Relaxed structures: Nb4Co6SiGe

In Nb4Co6SiGe, a fraction x of the Si atoms was replaced by Ga. Every composition used one cell of 24 atoms with 2 of these sites, and the atoms and the lattice relaxed.

Nb4Co6SiGe (P-6m2), relaxed in r2SCAN (VASP):
{"group": "P-6m2", "cell": {"a": 4.836, "c": 15.097}, "sites": [["Co", "3j", 0.3425, 0.1713, 0], ["Co", "3k", 0.3405, 0.1702, 0.5], ["Co", "6n", 0.1708, 0.3416, 0.2544], ["Ge", "2g", 0, 0, 0.1271], ["Nb", "2h", "1/3", "2/3", 0.0943], ["Nb", "2h", "1/3", "2/3", 0.4057], ["Nb", "2i", "2/3", "1/3", 0.1556], ["Nb", "2i", "2/3", "1/3", 0.3445], ["Si", "2g", 0, 0, 0.377]]}

Nb4Co6SiGe (P-6m2), relaxed in PBEsol (VASP):
{"group": "P-6m2", "cell": {"a": 4.818, "c": 15.002}, "sites": [["Co", "3j", 0.3432, 0.1716, 0], ["Co", "3k", 0.3412, 0.1706, 0.5], ["Co", "6n", 0.1711, 0.3422, 0.2541], ["Ge", "2g", 0, 0, 0.1269], ["Nb", "2h", "1/3", "2/3", 0.0944], ["Nb", "2h", "1/3", "2/3", 0.4059], ["Nb", "2i", "2/3", "1/3", 0.1557], ["Nb", "2i", "2/3", "1/3", 0.3445], ["Si", "2g", 0, 0, 0.3769]]}

Nb8Co12GaSiGe2 (P3m1), relaxed in PBEsol (VASP):
{"group": "P3m1", "cell": {"a": 4.83, "c": 15.046}, "sites": [["Co", "3d", 0.1717, 0.3434, 0.8718], ["Co", "3d", 0.1719, 0.3438, 0.3752], ["Co", "3d", 0.3429, 0.1714, 0.6291], ["Co", "3d", 0.3444, 0.1722, 0.124], ["Ga", "1a", 0, 0, 0.502], ["Ge", "1a", 0, 0, 0.2493], ["Ge", "1a", 0, 0, 0.998], ["Nb", "1b", "1/3", "2/3", 0.0316], ["Nb", "1b", "1/3", "2/3", 0.2194], ["Nb", "1b", "1/3", "2/3", 0.5291], ["Nb", "1b", "1/3", "2/3", 0.7185], ["Nb", "1c", "2/3", "1/3", 0.2813], ["Nb", "1c", "2/3", "1/3", 0.4707], ["Nb", "1c", "2/3", "1/3", 0.7808], ["Nb", "1c", "2/3", "1/3", 0.9685], ["Si", "1a", 0, 0, 0.7507]]}

Nb4Co6GaGe (P-6m2), relaxed in PBEsol (VASP):
{"group": "P-6m2", "cell": {"a": 4.841, "c": 15.093}, "sites": [["Co", "3j", 0.3456, 0.1728, 0], ["Co", "3k", 0.3446, 0.1723, 0.5], ["Co", "6n", 0.1726, 0.3452, 0.2491], ["Ga", "2g", 0, 0, 0.3743], ["Ge", "2g", 0, 0, 0.1243], ["Nb", "2h", "1/3", "2/3", 0.0935], ["Nb", "2h", "1/3", "2/3", 0.4049], ["Nb", "2i", "2/3", "1/3", 0.1572], ["Nb", "2i", "2/3", "1/3", 0.3457]]}
